Crystal record: SnGeSe4 (P-42c)

The starting structure is a calculated one from the Alexandria database (agm003747378).

The DFT code relaxed the cell in HSE06, with the DFT code's soft PAW datasets, plane waves to 420 eV, Gaussian smearing of 0.02 eV. A copy was also relaxed with r2SCAN, the machine-learned potential PET-OMAD-S and r2SCAN+D3(BJ).

Computing times, on virtual CPUs of a shared AMD EPYC server
Method | k-points | One run
HSE06 | 4×4×3 | 87 s on 4 CPUs
r2SCAN | 4×4×3 | 87 s on 1 CPU
r2SCAN+D3(BJ) | 4×4×3 | 47 s on 1 CPU
PET-OMAD-S | n/a | under 1 s on 1 CPU
One run is the wall time to compute the 12-atom cell from scratch, at fixed geometry with those k-points, plus any analysis of its bands, orbitals and charges, which differs between methods.

data_SnGeSe4
_symmetry_space_group_name_H-M 'P-42c'
_symmetry_Int_Tables_number 112
_cell_length_a 6.029
_cell_length_b 6.029
_cell_length_c 9.855
_cell_angle_alpha 90
_cell_angle_beta 90
_cell_angle_gamma 90
loop_
_atom_site_label
_atom_site_fract_x
_atom_site_fract_y
_atom_site_fract_z
Ge1 0.5 0 0.25
Se1 0.2766 0.2491 0.1245
Sn1 0 0 0

Sn has 4 Se at 2.56 Å; Ge has 4 Se at 2.37 Å.

At 0 K, PBEsol in a DFT program finds no imaginary vibration at the zone centre.

Property | HSE06 | r2SCAN | PET-OMAD-S | r2SCAN+D3(BJ)
Band gap (eV) | 1.50 | 0.92 | n/a | 0.84
Formation energy (eV/atom) | −0.332 | −0.341 | −0.239 | −0.337
Volume per atom (Å³) | 29.85 | 29.52 | 27.98 | 28.53
Bulk modulus (GPa) | n/a | n/a | 22 | n/a
Harmonic-mean electron mass (m_e) | n/a | 0.191 | n/a | 0.179
Harmonic-mean hole mass (m_e) | n/a | 0.43 | n/a | 0.38
Shear modulus (GPa) | n/a | n/a | 10 | n/a

In HSE06 the gap is direct. PBEsol in a DFT program disagrees on the band gap, giving 0.30 eV.